Relaxed structures: NaMnAs

One point defect at a time was put into NaMnAs: As-on-Mn antisite; As vacancy. The perfect cell has 24 atoms. Its lattice was held, and the atoms relaxed.

NaMnAs (P4/nmm), spin-polarized, relaxed in PBE (GPAW):
{"group": "P4/nmm", "origin": 2, "cell": {"a": 4.106, "c": 7.099}, "sites": [["As", "2c", 0.25, 0.25, 0.2083], ["Mn", "2a", 0.25, 0.75, 0], ["Na", "2c", 0.25, 0.25, 0.6465]]}

A neutral As-on-Mn antisite in NaMnAs (P4/nmm), 24-atom cell, spin-polarized, relaxed in PBE (GPAW):
{"group": "I-4m2", "cell": {"a": 8.213, "c": 14.198}, "sites": [["As", "2d", 0, 0.5, 0.75], ["As", "8i", 0, 0.2265, 0.8635], ["As", "8i", 0, 0.2475, 0.3522], ["Mn", "2c", 0, 0.5, 0.25], ["Mn", "4e", 0, 0, 0.2484], ["Mn", "8h", 0.2433, 0.2567, 0.75], ["Na", "8i", 0, 0.2493, 0.5728], ["Na", "8i", 0, 0.2602, 0.0735]]}

A neutral As vacancy in NaMnAs (P4/nmm), 24-atom cell, spin-polarized, relaxed in PBE (GPAW):
23
Lattice="0 8.2125 0 -8.2125 0 0 4.1063 4.1063 7.0992" pbc="T T T"
Mn -6.159 1.936 0.047
Mn -6.159 6.277 0.047
Mn -8.084 8.213 0.05
Mn -4.234 8.213 0.05
As -2.053 8.213 1.45
As -6.159 4.106 1.455
As -2.053 4.106 1.47
Na -4.094 2.066 2.503
Na -0.012 2.066 2.503
Na -4.094 6.146 2.503
Na -0.012 6.146 2.503
Na -2.053 4.106 4.579
Na 2.053 4.106 4.603
Na -2.053 8.212 4.6
Na 2.053 8.213 4.6
As -4.109 6.163 5.609
As 0.003 6.163 5.609
As -4.109 10.262 5.609
As 0.003 10.262 5.609
Mn 2.053 6.171 7.079
Mn -4.115 8.212 7.079
Mn 0.009 8.212 7.079
Mn 2.053 10.254 7.079
